Crystal record: SrMgRh4 (F-43m)

The starting structure is a calculated one from the Alexandria database (agm003199901).

How was it computed?
We optimised the atoms and lattice with plane-wave r2SCAN in our DFT code, keeping the symmetry. For comparison we relaxed it with PBEsol (our DFT code), the machine-learned potential PET-OMat-S and MS2 (VASP).

Computing times, on virtual CPUs of a shared AMD EPYC server
Method | k-points | One run
r2SCAN (our DFT code) | 9×9×9 | 35 s on 1 CPU
r2SCAN (VASP) | 9×9×9 | not given
PBEsol (our DFT code) | 9×9×9 | 24 s on 1 CPU
MS2 (VASP) | 9×9×9 | not given
OFR2 (VASP) | 9×9×9 | not given
HSE06 (our DFT code) | 9×9×9 | 43 s on 8 CPUs
HSE12 (our DFT code) | 9×9×9 | 50 s on 8 CPUs
PET-OMat-S | n/a | under 1 s on 1 CPU
PBEsol+DMFT (w2dynamics) | 10×10×10 | not given
One run is the wall time to compute the 6-atom cell from scratch, at fixed geometry with those k-points, plus any analysis of its bands, orbitals and charges, which differs between methods. DMFT's k-points and times are for primitive cells, which can have fewer atoms, and one run covers its bands and all the iterations of its loop.

The density of states is a broadened average over interpolated bands, and can be 20% or more from the value at the Fermi level itself. A review of the runs doubts the density of states from HSE06 (our DFT code) and HSE12 (our DFT code), as the average over energy may be far from the value at the Fermi level itself, and can even change the other way.

Where are the atoms?
The crystal is cubic (F-43m). Its primitive cell in POSCAR format:
SrMgRh4
1.0
0 3.7424 3.7424
3.7424 0 3.7424
3.7424 3.7424 0
Mg Sr Rh
1 1 4
Direct
0.75 0.75 0.75
0 0 0
0.3756 0.8732 0.3756
0.3756 0.3756 0.8732
0.3756 0.3756 0.3756
0.8732 0.3756 0.3756

What does the calculation predict?
Property | r2SCAN | PBEsol | PET-OMat-S | MS2
Formation energy (eV/atom) | −0.211 | −0.159 | −0.202 | −0.113
Bulk modulus (GPa) | n/a | 144 | 129 | n/a
Density of states within 0.4 eV of E_F (states/eV per atom) | 1.02 | 1.15 | n/a | 0.92
Shear modulus (GPa) | n/a | 39 | 34 | n/a

The hybrid HSE12 in our DFT code disagrees on the density of states within 0.4 eV of E_F, giving 0.56 states/eV per atom. The hybrid HSE06 in our DFT code disagrees on the density of states within 0.4 eV of E_F, giving 0.63 states/eV per atom.

What is known of its stability?
At 0 K, PBEsol finds no imaginary vibration at the zone centre.